Cubic YAu4In from first principles

YAu4In was modelled from YCu4In (F-43m) by replacing Cu by Au.

The geometry is from LDA (VASP, 500 eV cutoff) under symmetry constraints. Values from the machine-learned potential PET-OMat-S and RPBE (Quantum ESPRESSO) follow a separate relaxation.

Computing times, on virtual CPUs of a shared server
Method | k-points | One run
LDA (VASP) | 10×10×10 | not given
RPBE (Quantum ESPRESSO) | 10×10×10 | 98 s on 4 CPUs
r2SCAN (GPAW) | 10×10×10 | not given
PET-OMat-S | n/a | under 1 s on 1 CPU
One run is the wall time to compute the 6-atom cell from scratch, at fixed geometry with those k-points, plus any analysis of its bands, orbitals and charges, which differs between methods.

A machine-learned potential finds that this structure, once disturbed, distorts and gains at least 25 meV per atom. The density of states is a broadened average over interpolated bands, and can be 20% or more from the value at the Fermi level itself. The orbitals' densities at the program's own Fermi level add up to more than the LDA density of states. Two such values in three are over 10% too low, and some by half.

{"space_group": "F-43m (No. 216)", "abc_angstrom": [7.73, 7.73, 7.73], "angles": [90, 90, 90], "sites": [["Au", "16e", 0.1249, 0.1249, 0.3751], ["Y", "4a", 0, 0, 0], ["In", "4d", 0.25, 0.25, 0.75]]}

Method | Formation energy (eV/atom) | Volume per atom (Å³) | Bulk modulus (GPa) | Density of states at E_F (states/eV per atom)
LDA | −0.475 | 19.25 | n/a | 0.16
PET-OMat-S | −0.468 | 20.73 | 104 | n/a
RPBE | −0.435 | 21.25 | n/a | 0.17

It has no band gap in LDA.

At 0 K, PET-OMat-S finds it unstable, with imaginary vibration at the zone centre (down to 38i cm⁻¹).